Relaxed structures: MgH4ZnO4

Biaxial strain was applied to MgH4ZnO4 in the (100) plane. Positive strain is tensile. Indices refer to the conventional cell of the ordered crystal (P2/m). On the hexagonal axes of the simpler crystal in which Mg and Zn aren't told apart, (100) is of the type {0001}. The atoms and the rest of the lattice relaxed, so that the only stress is the imposed one.

MgH4ZnO4 (P2/m), relaxed in PBE+D4 (CP2K):
{"group": "P2/m", "cell": {"a": 4.607, "b": 3.216, "c": 5.568, "beta": 90.12}, "sites": [["H", "2m", 0.4391, 0, 0.6622], ["H", "2n", 0.4376, 0.5, 0.171], ["Mg", "1a", 0, 0, 0], ["O", "2m", 0.2271, 0, 0.6704], ["O", "2n", 0.2256, 0.5, 0.1629], ["Zn", "1f", 0, 0.5, 0.5]]}

MgH4ZnO4 (P2/m), -2.4% biaxial strain in the (100) plane, relaxed in PBE+D3(BJ) (VASP) (doubtful):
{"group": "P2/m", "cell": {"a": 4.629, "b": 3.107, "c": 5.376, "beta": 90.06}, "sites": [["H", "2m", 0.4426, 0, 0.6634], ["H", "2n", 0.4385, 0.5, 0.1697], ["Mg", "1a", 0, 0, 0], ["O", "2m", 0.2329, 0, 0.6728], ["O", "2n", 0.2287, 0.5, 0.161], ["Zn", "1f", 0, 0.5, 0.5]]}

MgH4ZnO4 (P2/m), -2.4% biaxial strain in the (100) plane, relaxed in PBE+D4 (CP2K):
{"group": "P2/m", "cell": {"a": 4.663, "b": 3.139, "c": 5.434, "beta": 90.11}, "sites": [["H", "2m", 0.4392, 0, 0.6626], ["H", "2n", 0.4366, 0.5, 0.1706], ["Mg", "1a", 0, 0, 0], ["O", "2m", 0.23, 0, 0.671], ["O", "2n", 0.2273, 0.5, 0.1625], ["Zn", "1f", 0, 0.5, 0.5]]}

MgH4ZnO4 (P2/m), -1.2% biaxial strain in the (100) plane, relaxed in PBE+D3(BJ) (VASP) (doubtful):
{"group": "P2/m", "cell": {"a": 4.599, "b": 3.145, "c": 5.442, "beta": 90.07}, "sites": [["H", "2m", 0.4425, 0, 0.6634], ["H", "2n", 0.4392, 0.5, 0.1697], ["Mg", "1a", 0, 0, 0], ["O", "2m", 0.2313, 0, 0.6726], ["O", "2n", 0.228, 0.5, 0.1611], ["Zn", "1f", 0, 0.5, 0.5]]}

MgH4ZnO4 (P2/m), -1.2% biaxial strain in the (100) plane, relaxed in PBE+D4 (CP2K):
{"group": "P2/m", "cell": {"a": 4.634, "b": 3.178, "c": 5.501, "beta": 90.11}, "sites": [["H", "2m", 0.4392, 0, 0.6624], ["H", "2n", 0.4371, 0.5, 0.1708], ["Mg", "1a", 0, 0, 0], ["O", "2m", 0.2286, 0, 0.6707], ["O", "2n", 0.2265, 0.5, 0.1627], ["Zn", "1f", 0, 0.5, 0.5]]}

MgH4ZnO4 (P2/m), +1.2% biaxial strain in the (100) plane, relaxed in PBE+D3(BJ) (VASP) (doubtful):
{"group": "P2/m", "cell": {"a": 4.543, "b": 3.221, "c": 5.574, "beta": 90.07}, "sites": [["H", "2m", 0.4424, 0, 0.6632], ["H", "2n", 0.4403, 0.5, 0.1699], ["Mg", "1a", 0, 0, 0], ["O", "2m", 0.2284, 0, 0.672], ["O", "2n", 0.2263, 0.5, 0.1614], ["Zn", "1f", 0, 0.5, 0.5]]}

MgH4ZnO4 (P2/m), +1.2% biaxial strain in the (100) plane, relaxed in PBE+D4 (CP2K):
{"group": "P2/m", "cell": {"a": 4.579, "b": 3.255, "c": 5.635, "beta": 90.12}, "sites": [["H", "2m", 0.4392, 0, 0.6619], ["H", "2n", 0.4381, 0.5, 0.1713], ["Mg", "1a", 0, 0, 0], ["O", "2m", 0.2258, 0, 0.6701], ["O", "2n", 0.2247, 0.5, 0.1632], ["Zn", "1f", 0, 0.5, 0.5]]}

MgH4ZnO4 (P2/m), +2.4% biaxial strain in the (100) plane, relaxed in PBE+D3(BJ) (VASP) (doubtful):
{"group": "P2/m", "cell": {"a": 4.515, "b": 3.26, "c": 5.64, "beta": 90.08}, "sites": [["H", "2m", 0.4424, 0, 0.6631], ["H", "2n", 0.4409, 0.5, 0.1701], ["Mg", "1a", 0, 0, 0], ["O", "2m", 0.227, 0, 0.6718], ["O", "2n", 0.2255, 0.5, 0.1616], ["Zn", "1f", 0, 0.5, 0.5]]}

MgH4ZnO4 (P2/m), +2.4% biaxial strain in the (100) plane, relaxed in PBE+D4 (CP2K):
{"group": "P2/m", "cell": {"a": 4.552, "b": 3.293, "c": 5.701, "beta": 90.12}, "sites": [["H", "2m", 0.4394, 0, 0.6616], ["H", "2n", 0.4385, 0.5, 0.1717], ["Mg", "1a", 0, 0, 0], ["O", "2m", 0.2246, 0, 0.6698], ["O", "2n", 0.2238, 0.5, 0.1635], ["Zn", "1f", 0, 0.5, 0.5]]}

MgH4ZnO4 (P2/m), +2.4% biaxial strain in the (100) plane, other dimensions held, relaxed in PBE+D3(BJ) (VASP) (doubtful):
{"group": "P2/m", "cell": {"a": 4.571, "b": 3.26, "c": 5.64, "beta": 90.07}, "sites": [["H", "2m", 0.4375, 0, 0.663], ["H", "2n", 0.4362, 0.5, 0.1701], ["Mg", "1a", 0, 0, 0], ["O", "2m", 0.2248, 0, 0.6718], ["O", "2n", 0.2235, 0.5, 0.1616], ["Zn", "1f", 0, 0.5, 0.5]]}

MgH4ZnO4 (P2/m), +2.4% biaxial strain in the (100) plane, other dimensions held, relaxed in PBE+D4 (CP2K):
{"group": "P2/m", "cell": {"a": 4.607, "b": 3.293, "c": 5.701, "beta": 90.12}, "sites": [["H", "2m", 0.4346, 0, 0.6615], ["H", "2n", 0.4339, 0.5, 0.1717], ["Mg", "1a", 0, 0, 0], ["O", "2m", 0.2225, 0, 0.6697], ["O", "2n", 0.2218, 0.5, 0.1635], ["Zn", "1f", 0, 0.5, 0.5]]}
